Computed properties of InAl7N2P6 (Pmm2)

This crystal was built from InAl7N2As6 (Pmm2; itself made from AlAs by substitution) by replacing As by P.

The geometry is from PBEsol (VASP, 520 eV cutoff) under symmetry constraints. Values from the machine-learned potential PET-OMAD-S and r2SCAN (VASP) follow a separate relaxation.

Computing times, on virtual CPUs of a shared Intel Xeon server
Method | k-points | One run
PBEsol (VASP) | 9×4×3 | 5.7 min on 1 CPU
r2SCAN (VASP) | 9×4×3 | 2.4 min on 4 CPUs
PET-OMAD-S | n/a | under 1 s on 1 CPU
One run is the wall time to compute the 16-atom cell from scratch, at fixed geometry with those k-points, plus any analysis of its bands, orbitals and charges, which differs between methods.

The formation energy's elemental references include orthorhombic P.

The crystal is orthorhombic (Pmm2). Its primitive cell in extended XYZ format, in Å:
16
Lattice="3.6863 0 0 0 7.4683 0 0 0 10.4488" pbc="T T T"
N 0 0 9.153
N 0 3.734 3.943
Al 0 5.825 10.257
Al 0 5.326 5.114
Al 0 2.142 5.114
Al 1.843 0 8.09
Al 1.843 3.734 7.825
Al 0 1.643 10.257
Al 1.843 3.734 2.87
P 1.843 5.471 1.209
P 0 0 4.181
P 1.843 5.617 6.531
P 1.843 1.852 6.531
P 0 3.734 9.17
P 1.843 1.998 1.209
In 1.843 0 2.587

In has 4 P at 2.43 to 2.44 Å.

Property | Method and value
Formation energy (eV/atom) | PBEsol gives −0.501, PET-OMAD-S gives −0.504, r2SCAN gives −0.637
Volume per atom (Å³) | PBEsol gives 17.98, PET-OMAD-S gives 17.99, r2SCAN gives 18.07
Bulk modulus (GPa) | PET-OMAD-S gives 91

It has no band gap in PBEsol. The tight-binding model GFN1-xTB disagrees on the volume per atom, giving 20.00 Å³.

At 0 K, PET-OMAD-S finds no imaginary vibration in a supercell of 32 atoms.